Relaxed structures: LiAuSn2

In LiAuSn2, one Li atom in 9 was replaced by Cd or In. All runs used one cell of 36 atoms, in which the atoms and the lattice relaxed.

LiAuSn2 (P-3m1), relaxed in r2SCAN (VASP):
{"group": "P-3m1", "cell": {"a": 4.365, "c": 5.528}, "sites": [["Au", "1b", 0, 0, 0.5], ["Li", "1a", 0, 0, 0], ["Sn", "2d", "1/3", "2/3", 0.2841]]}

LiAuSn2 (P-3m1), relaxed in PBEsol (GPAW):
{"group": "P-3m1", "cell": {"a": 4.33, "c": 5.447}, "sites": [["Au", "1b", 0, 0, 0.5], ["Li", "1a", 0, 0, 0], ["Sn", "2d", "1/3", "2/3", 0.2783]]}

Cd substituting for Li in LiAuSn2 (P-3m1), 1 in 9, relaxed in r2SCAN (VASP):
{"group": "R-3m", "cell": {"a": 13.145, "c": 16.613}, "sites": [["Au", "3b", 0, 0, 0.5], ["Au", "6c", 0, 0, 0.172], ["Au", "18g", 0, 0.3337, 0.5], ["Cd", "3a", 0, 0, 0], ["Li", "6c", 0, 0, 0.3335], ["Li", "18f", 0, 0.3338, 0], ["Sn", "18h", 0.1083, 0.5541, 0.7647], ["Sn", "18h", 0.1102, 0.5551, 0.4267], ["Sn", "18h", 0.1104, 0.2209, 0.4278]]}

Cd substituting for Li in LiAuSn2 (P-3m1), 1 in 9, relaxed in PBEsol (GPAW):
{"group": "R-3m", "cell": {"a": 13.036, "c": 16.432}, "sites": [["Au", "3b", 0, 0, 0.5], ["Au", "6c", 0, 0, 0.1716], ["Au", "18g", 0, 0.334, 0.5], ["Cd", "3a", 0, 0, 0], ["Li", "6c", 0, 0, 0.3342], ["Li", "18f", 0, 0.3339, 0], ["Sn", "18h", 0.1081, 0.5541, 0.7626], ["Sn", "18h", 0.1104, 0.5552, 0.4249], ["Sn", "18h", 0.1106, 0.2212, 0.4262]]}

In substituting for Li in LiAuSn2 (P-3m1), 1 in 9, relaxed in r2SCAN (VASP):
{"group": "R-3m", "cell": {"a": 13.207, "c": 16.596}, "sites": [["Au", "3b", 0, 0, 0.5], ["Au", "6c", 0, 0, 0.1725], ["Au", "18g", 0, 0.3333, 0.5], ["In", "3a", 0, 0, 0], ["Li", "6c", 0, 0, 0.3337], ["Li", "18f", 0, 0.3344, 0], ["Sn", "18h", 0.1067, 0.5534, 0.7651], ["Sn", "18h", 0.11, 0.2201, 0.4283], ["Sn", "18h", 0.1101, 0.555, 0.428]]}

In substituting for Li in LiAuSn2 (P-3m1), 1 in 9, relaxed in PBEsol (GPAW):
{"group": "R-3m", "cell": {"a": 13.1, "c": 16.386}, "sites": [["Au", "3b", 0, 0, 0.5], ["Au", "6c", 0, 0, 0.1721], ["Au", "18g", 0, 0.3334, 0.5], ["In", "3a", 0, 0, 0], ["Li", "6c", 0, 0, 0.3342], ["Li", "18f", 0, 0.3347, 0], ["Sn", "18h", 0.106, 0.553, 0.763], ["Sn", "18h", 0.1101, 0.2202, 0.4264], ["Sn", "18h", 0.1102, 0.5551, 0.4261]]}
